Relaxed structures: TiSi

One point defect at a time was put into TiSi: Si vacancy; Ti vacancy; Si-on-Ti antisite. The perfect cell has 32 atoms. Its lattice was held, and the atoms relaxed.

A neutral Si-on-Ti antisite in TiSi (Cmmm), 32-atom cell, relaxed in PBEsol (VASP):
{"group": "Fmmm", "cell": {"a": 8.252, "b": 14.458, "c": 15.141}, "sites": [["Si", "4b", 0, 0, 0.5], ["Si", "16j", 0.25, 0.25, 0.1229], ["Si", "16m", 0, 0.1235, 0.125], ["Si", "16m", 0, 0.1265, 0.3734], ["Si", "16n", 0.2385, 0, 0.1276], ["Ti", "4a", 0, 0, 0], ["Ti", "8c", 0, 0.25, 0.25], ["Ti", "8h", 0, 0.2387, 0], ["Ti", "8i", 0, 0, 0.2479], ["Ti", "16k", 0.25, 0.1248, 0.25], ["Ti", "16o", 0.2276, 0.1188, 0.5]]}
